Relaxed structures: MoSi2

In MoSi2, one Mo atom in 9 was replaced by Sc, Ge or Se. All runs used one cell of 27 atoms, in which the atoms and the lattice relaxed.

Sc substituting for Mo in MoSi2 (P6222), 1 in 9, relaxed in r2SCAN:
27
Lattice="-6.983 4.0129 -0.0013 -6.983 -4.0129 -0.0013 -2.3264 4.0129 6.5306" pbc="T T T"
Si -6.983 -2.746 -0.001
Si -9.328 -1.303 0.021
Mo -11.641 0.001 0.004
Sc -6.983 0.006 -0.001
Si -4.628 1.306 0.023
Si -6.983 2.752 -0.001
Si -8.194 -0.678 2.181
Si -10.448 0.65 2.179
Si -5.758 0.666 2.174
Mo -12.815 2.007 2.164
Mo -8.143 2.006 2.155
Mo -3.478 2.003 2.222
Si -10.496 3.357 2.174
Si -5.846 3.367 2.175
Si -8.132 4.669 2.183
Si -8.161 0.656 4.345
Mo -5.831 2.003 4.307
Si -8.098 3.335 4.347
Si -5.845 4.663 4.349
Mo -10.461 2.007 4.363
Si -12.78 3.357 4.353
Si -3.463 3.367 4.354
Si -10.535 4.679 4.354
Mo -8.15 6.019 4.373
Si -6.965 2.71 6.507
Mo -4.651 4.014 6.524
Si -11.665 5.319 6.504

Sc substituting for Mo in MoSi2 (P6222), 1 in 9, relaxed in PBEsol:
27
Lattice="-6.9607 4.0023 -0.0016 -6.9607 -4.0023 -0.0016 -2.3187 4.0023 6.5181" pbc="T T T"
Si -6.961 -2.73 -0.002
Si -9.295 -1.301 0.018
Mo -11.604 0.001 0.002
Sc -6.961 0.004 -0.002
Si -4.617 1.304 0.021
Si -6.961 2.736 -0.002
Si -8.16 -0.673 2.175
Si -10.417 0.649 2.173
Si -5.749 0.664 2.169
Mo -12.771 2 2.16
Mo -8.118 2.003 2.153
Mo -3.469 1.998 2.215
Si -10.46 3.347 2.17
Si -5.824 3.355 2.171
Si -8.107 4.657 2.179
Si -8.133 0.654 4.336
Mo -5.811 1.998 4.301
Si -12.741 3.347 4.343
Si -8.08 3.329 4.339
Si -3.455 3.355 4.345
Si -10.491 4.666 4.345
Si -5.823 4.652 4.342
Mo -10.43 2 4.353
Mo -8.123 6.005 4.362
Si -6.945 2.701 6.496
Mo -4.636 4.003 6.513
Si -11.623 5.307 6.494

Ge substituting for Mo in MoSi2 (P6222), 1 in 9, relaxed in r2SCAN (doubtful: the result may have an error that comes from the set-up or the analysis):
27
Lattice="-6.9348 4.0255 -0.0893 -6.9348 -4.0255 -0.0893 -2.2272 4.0255 6.5351" pbc="T T T"
Si -6.935 -2.609 -0.089
Mo -11.535 -0.019 -0.132
Ge -6.935 0.43 -0.089
Si -6.935 2.951 -0.089
Si -4.64 -1.317 -0.032
Si -4.515 1.369 -0.026
Si -7.998 -0.749 2.046
Mo -8.033 1.979 2.027
Si -10.388 3.317 2.048
Si -10.315 0.597 2.053
Si -5.667 0.618 2.126
Mo -12.712 1.96 2.06
Si -5.781 3.343 2.128
Si -8.048 4.647 2.107
Mo -3.382 1.985 2.193
Si -8.049 0.621 4.25
Mo -10.32 1.96 4.207
Si -12.643 3.317 4.219
Si -10.43 4.644 4.231
Mo -5.78 1.985 4.253
Si -8.099 3.276 4.311
Si -3.381 3.343 4.318
Si -5.782 4.622 4.303
Mo -8.064 6.004 4.329
Si -11.457 2.708 6.389
Si -11.582 5.395 6.383
Mo -4.562 4.006 6.488

Ge substituting for Mo in MoSi2 (P6222), 1 in 9, relaxed in PBEsol (doubtful: the result may have an error that comes from the set-up or the analysis):
27
Lattice="-6.9464 4.0131 -0.0448 -6.9464 -4.0131 -0.0448 -2.2729 4.0131 6.5352" pbc="T T T"
Mo -11.57 -0.009 -0.067
Si -6.946 -2.659 -0.045
Si -4.619 -1.306 -0.016
Ge -6.946 0.259 -0.045
Si -4.536 1.349 -0.019
Si -6.946 2.869 -0.045
Si -8.065 -0.719 2.126
Si -10.37 0.614 2.122
Mo -12.749 1.97 2.124
Mo -8.06 1.986 2.096
Si -10.417 3.328 2.113
Si -8.071 4.648 2.142
Si -5.708 0.631 2.156
Mo -3.428 1.991 2.21
Si -5.799 3.341 2.152
Si -8.095 0.635 4.304
Mo -10.363 1.97 4.276
Mo -5.791 1.991 4.28
Si -12.695 3.328 4.288
Si -8.101 3.294 4.319
Si -3.421 3.341 4.338
Si -10.457 4.644 4.289
Si -5.796 4.627 4.323
Mo -8.106 5.999 4.35
Si -11.546 2.707 6.461
Mo -4.596 4.004 6.512
Si -11.629 5.362 6.464

Se substituting for Mo in MoSi2 (P6222), 1 in 9, relaxed in r2SCAN (doubtful: the result may have an error that comes from the set-up or the analysis):
27
Lattice="-7.0096 4.0136 0.03 -7.0096 -4.0136 0.03 -2.3655 4.0136 6.5717" pbc="T T T"
Si -7.01 -3.109 0.03
Si -9.51 -1.313 0.043
Se -7.01 -0.717 0.03
Si -4.686 1.302 0.042
Si -7.01 2.438 0.03
Mo -11.681 0.04 0.064
Si -5.851 0.758 2.143
Si -10.517 0.731 2.247
Mo -12.86 2.065 2.175
Mo -8.205 2.074 2.236
Si -5.905 3.412 2.207
Si -8.202 4.743 2.226
Si -8.278 -0.554 2.257
Mo -3.489 2.063 2.251
Si -10.538 3.435 2.275
Si -8.183 0.729 4.405
Mo -5.886 2.063 4.35
Si -12.857 3.435 4.387
Si -3.47 3.412 4.395
Si -8.106 3.459 4.375
Si -5.868 4.745 4.384
Mo -8.179 6.088 4.395
Mo -10.535 2.065 4.487
Si -10.534 4.772 4.489
Si -6.874 2.7 6.589
Mo -4.703 4.053 6.568
Si -11.699 5.316 6.589

Se substituting for Mo in MoSi2 (P6222), 1 in 9, relaxed in PBEsol (doubtful: the result may have an error that comes from the set-up or the analysis):
27
Lattice="-6.9825 4.0028 0.0348 -6.9825 -4.0028 0.0348 -2.3609 4.0028 6.5624" pbc="T T T"
Si -6.983 -3.083 0.035
Se -6.983 -0.677 0.035
Si -4.671 1.293 0.043
Si -6.983 2.435 0.035
Si -9.466 -1.322 0.052
Mo -11.634 0.036 0.073
Si -5.835 0.749 2.144
Mo -12.815 2.058 2.179
Mo -8.176 2.072 2.235
Si -5.877 3.401 2.207
Si -8.172 4.736 2.227
Si -8.241 -0.555 2.259
Si -10.48 0.729 2.252
Mo -3.478 2.055 2.251
Si -10.497 3.424 2.276
Mo -5.866 2.055 4.346
Si -8.154 0.733 4.405
Si -12.811 3.424 4.391
Si -8.085 3.448 4.373
Si -3.466 3.401 4.39
Si -5.846 4.732 4.38
Mo -8.15 6.074 4.397
Mo -10.494 2.058 4.487
Si -10.491 4.752 4.488
Si -6.86 2.681 6.58
Mo -4.692 4.039 6.559
Si -11.655 5.296 6.589
